Computed properties of LiAgZnSiSe3Te (P1)

This crystal was modelled from Ag2HgSiSe3Te (Cm) by replacing 50% of the Ag by Li in an ordered pattern, then replacing Hg by Zn.

Method
Our DFT code relaxed the cell in HSE06, with our DFT code's soft PAW datasets, plane waves to 420 eV, Gaussian smearing of 0.02 eV, and energies, forces and stresses corrected to twice the k-points along each axis by r2SCAN's change. That geometry also served for G0W0@HSE06 (VASP). A copy was also relaxed with r2SCAN (our DFT code).

Computing times, on virtual CPUs of a shared AMD EPYC server
Method | k-points | One run
HSE06 (our DFT code) | 3×3×3 | 96 s on 1 CPU
r2SCAN (our DFT code) | 5×5×5 | 2.5 min on 1 CPU
r2SCAN+SOC (our DFT code) | 5×5×5 | 2.6 min on 2 CPUs
HISS+SOC (our DFT code) | 3×3×3 | 4.1 min on 4 CPUs
G0W0@HSE06 (VASP) | 2×2×2 | not given
evGW0@PBEsol (VASP) | 2×2×2 | not given
One run is the wall time to compute the 8-atom cell from scratch, at fixed geometry with those k-points, plus any analysis of its bands, orbitals and charges, which differs between methods. Semilocal runs correct the energies, forces and stresses of HSE06 (our DFT code) and HISS+SOC (our DFT code) for a coarse k-mesh, and a single run's time leaves them out.

The G0W0@HSE06 gap is rough, as its basis and k-mesh aren't fully converged. Spin-orbit coupling is left out of the properties listed below, though the crystal holds Te. The HSE06 k-mesh is coarse, which can put its gap about 0.05 eV off.

Structure
Triclinic, P1 (No. 1), with a = 5.670 Å, b = 5.679 Å, c = 7.309 Å, α = 112.4°, β = 111.5°, γ = 91.1°
Si (0.981, 0.505, 0.481)
Se (0.869, 0.849, 0.700), (0.641, 0.162, 0.260), (0.123, 0.611, 0.260)
Li (0.226, 0.225, 0.005)
Ag (0.763, 0.763, 0.998)
Te (0.336, 0.374, 0.729)
Zn (0.497, 0.991, 0.483)

Properties
Property | HSE06 | G0W0@HSE06 | r2SCAN
Band gap (eV) | 1.75 | 2.23 | 1.24
Formation energy (eV/atom) | −0.643 | n/a | −0.621
Volume per atom (Å³) | 24.86 | n/a | 24.67
Harmonic-mean electron mass (m_e) | n/a | n/a | 0.196

In HSE06 the gap is indirect. The self-consistent evGW0@PBEsol in the program VASP gives a band gap of 1.86 eV. Local-orbital optB88-vdW in the program CP2K disagrees on the band gap, giving 0.62 eV.

Stability
At 0 K, HSE06 finds no imaginary vibration at the zone centre.